Relaxed structures: GeSi2N4

The amount of S in GeSi2N4 was varied, by putting it in place of one N atom (site 4 of 8) in cells of 28 and 14 atoms. In each cell the atoms and the lattice relaxed.

S substituting for N (site 4 of 8) in GeSi2N4 (Pm), 6.25% S, spin-polarized, relaxed in PBEsol (VASP):
28
Lattice="0 6.0145 0 3.8725 0 -6.8767 -7.8361 -3.0073 -0.0536" pbc="T T T"
N 1.476 0 -6.773
N 1.476 3.007 -6.773
Ge 1.432 1.504 -5.719
Ge 1.409 4.511 -5.726
Si -1.667 1.504 -5.267
Si -1.711 -1.504 -5.037
N -2.521 0.022 -4.765
N -2.521 2.986 -4.765
N -4.929 -1.504 -4.606
N -4.949 1.504 -4.617
N -0.057 1.504 -4.618
N -0.058 4.511 -4.59
Si -4.148 0.01 -4.102
Si -4.148 2.997 -4.102
Ge 0.167 1.504 -2.784
Ge 0.175 4.511 -2.782
N -3.921 0.007 -2.372
N -3.921 3 -2.372
N 1.022 -0.003 -2.241
N 1.022 3.01 -2.241
N -1.545 1.504 -2.086
N -1.563 4.511 -2.136
Si -2.339 0.003 -1.647
Si -2.339 3.004 -1.647
Si -5.354 0.32 -1.434
Si -5.354 2.687 -1.434
S -5.275 -1.504 -0.258
N -5.351 1.504 -0.129

S substituting for N (site 4 of 8) in GeSi2N4 (Pm), 12.5% S, relaxed in PBEsol (VASP):
14
Lattice="0 3.0285 0 -3.8811 0 7.2007 7.807 0 0.0276" pbc="T T T"
N 5.381 0 0.138
Ge 5.393 1.514 1.227
Si 2.247 1.514 2.04
N -0.93 1.514 2.427
N 3.91 1.514 2.373
N 1.472 0 2.456
Si -0.189 0 3.013
Ge 4.133 1.514 4.215
N 5.067 0 4.6
N 0.085 0 4.768
N 2.473 1.514 5.118
Si -1.399 0 5.606
Si 1.663 0 5.572
S -1.825 1.514 7.046
